Monoclinic Nb3W3Co6Ni from first principles

The starting structure is that of Nb6Co7 (R-3m), with 1/2 of the Nb replaced by W and 1/7 of the Co replaced by Ni in one ordered arrangement.

The geometry is from PBEsol (420 eV cutoff) under symmetry constraints. Single-point runs followed with r2SCAN. Values from the machine-learned potential PET-OMat-S follow a separate relaxation.

Computing times, on virtual CPUs of a shared Intel Xeon (Granite Rapids) server
Method | k-points | One run
PBEsol | 8×8×4 | 64 s on 8 CPUs
r2SCAN | 8×8×4 | 8 min on 1 CPU
PET-OMat-S | n/a | under 1 s on 1 CPU
One run is the wall time to compute the 13-atom cell from scratch, at fixed geometry with those k-points, plus any analysis of its bands, orbitals and charges, which differs between methods.

The properties listed below are for a state with no moment on Co or Ni. The density of states is a broadened average over interpolated bands, and can be 20% or more from the value at the Fermi level itself.

Method | Formation energy (eV/atom) | Volume per atom (Å³) | Bulk modulus (GPa) | Density of states within 0.4 eV of E_F (states/eV per atom)
PBEsol | −0.165 | 12.81 | n/a | 1.13
PET-OMat-S | −0.116 | 13.28 | 224 | n/a
r2SCAN | n/a | n/a | n/a | 1.03

It has no band gap in PBEsol.

At 0 K, PET-OMat-S finds no imaginary vibration in a supercell of 52 atoms.

The crystal is monoclinic (Cm). Its primitive cell in fractional coordinates:
a, b, c = 4.746, 4.746, 8.952 Å; α, β, γ = 105.33°, 105.33°, 60.16°
Co 0.9974 0.9974 0.0005
Co 0.5922 0.0881 0.7677
Co 0.0881 0.5922 0.7677
Co 0.4096 0.9107 0.2312
Co 0.9106 0.9106 0.2305
Co 0.9107 0.4096 0.2312
Ni 0.0901 0.0901 0.7693
Nb 0.1655 0.1655 0.4976
Nb 0.349 0.349 0.0423
Nb 0.6543 0.6543 0.9618
W 0.8338 0.8338 0.501
W 0.451 0.451 0.3536
W 0.5479 0.5479 0.6453